Relaxed structures: Sc2PbHfO6

In Sc2PbHfO6, every Hf atom was replaced by Ti, Zr or Sn. Each began in the structure of Sc2PbHfO6, and the atoms and the lattice relaxed within its symmetry.

Sc2PbHfO6 (P4/mmm), unstable to distortion according to a learned potential, relaxed in PBE (VASP):
{"group": "P4/mmm", "cell": {"a": 3.947, "c": 8.272}, "sites": [["Hf", "1d", 0.5, 0.5, 0.5], ["O", "1a", 0, 0, 0], ["O", "1b", 0, 0, 0.5], ["O", "4i", 0, 0.5, 0.3108], ["Pb", "1c", 0.5, 0.5, 0], ["Sc", "2g", 0, 0, 0.2608]]}

Sc2PbSnO6 (P4/mmm), unstable to distortion according to a learned potential, relaxed in PBE (VASP):
{"group": "P4/mmm", "cell": {"a": 4.094, "c": 8.198}, "sites": [["O", "1a", 0, 0, 0], ["O", "1b", 0, 0, 0.5], ["O", "4i", 0, 0.5, 0.2823], ["Pb", "1c", 0.5, 0.5, 0], ["Sc", "2g", 0, 0, 0.254], ["Sn", "1d", 0.5, 0.5, 0.5]]}

Sc2PbTiO6 (P4/mmm), held on the lattice of Sc2PbHfO6, relaxed in PBE (VASP):
{"group": "P4/mmm", "cell": {"a": 3.947, "c": 8.272}, "sites": [["O", "1a", 0, 0, 0], ["O", "1b", 0, 0, 0.5], ["O", "4i", 0, 0.5, 0.3096], ["Pb", "1c", 0.5, 0.5, 0], ["Sc", "2g", 0, 0, 0.2601], ["Ti", "1d", 0.5, 0.5, 0.5]]}
